Monoclinic HfTi3Ru2Pt2Sb4 from first principles

This crystal was derived from Ti2RuPtSb2 (I-42d) by replacing 25% of the Ti by Hf in an ordered pattern.

Method
We optimised the atoms and lattice with plane-wave HSE06 in our DFT code, keeping the symmetry. For comparison we relaxed it with r2SCAN (our DFT code) and the machine-learned potential SevenNet-l3i5.

Computing times, on virtual CPUs of a shared AMD EPYC server
Method | k-points | One run
HSE06 (our DFT code) | 3×3×3 | 2 min on 2 CPUs
r2SCAN (our DFT code) | 6×6×6 | 2.9 min on 2 CPUs
r2SCANh (VASP) | 3×3×3 | not given
SevenNet-l3i5 | n/a | under 1 s on 1 CPU
One run is the wall time to compute the 12-atom cell from scratch, at fixed geometry with those k-points, plus any analysis of its bands, orbitals and charges, which differs between methods. Semilocal runs correct the energies, forces and stresses of HSE06 (our DFT code) for a coarse k-mesh, and a single run's time leaves them out.

Spin-orbit coupling is left out of the properties listed below, though the crystal holds Pt and Sb. The HSE06 k-mesh is coarse, which can put its gap about 0.05 eV off.

Structure
The crystal is monoclinic (C2). Its primitive cell in POSCAR format:
HfTi3Ru2Pt2Sb4
1.0
6.1478 0.0028 4.3609
6.1533 0.0049 -4.3687
-6.1478 4.3609 0.0028
Hf Ti Ru Sb Pt
1 3 2 4 2
Direct
0.6296 0.625 0.5046
0.3756 0.8839 0.0095
0.1165 0.125 0.4915
0.8755 0.3661 0.9917
0.7522 0.2431 0.4992
0.006 0.0069 0.0091
0.1175 0.625 0.9925
0.3764 0.3687 0.4945
0.6322 0.125 0.0072
0.8758 0.8813 0.5077
0.2449 0.7519 0.4996
0.4977 0.4981 0.993

Properties
Band gap (eV): HSE06 gives 1.56, r2SCAN gives 1.02
Formation energy (eV/atom): HSE06 gives −0.973, r2SCAN gives −0.868, SevenNet-l3i5 gives −0.752
Volume per atom (Å³): HSE06 gives 19.53, r2SCAN gives 19.78, SevenNet-l3i5 gives 20.29
Bulk modulus (GPa): SevenNet-l3i5 gives 157
Harmonic-mean electron mass (m_e): r2SCAN gives 0.733

Stability
At 0 K, HSE06 finds no imaginary vibration at the zone centre. Its HSE06 energy of mixing from Ti2RuPtSb2 and Hf2RuPtSb2 in the I-42d structure is +6 meV/atom.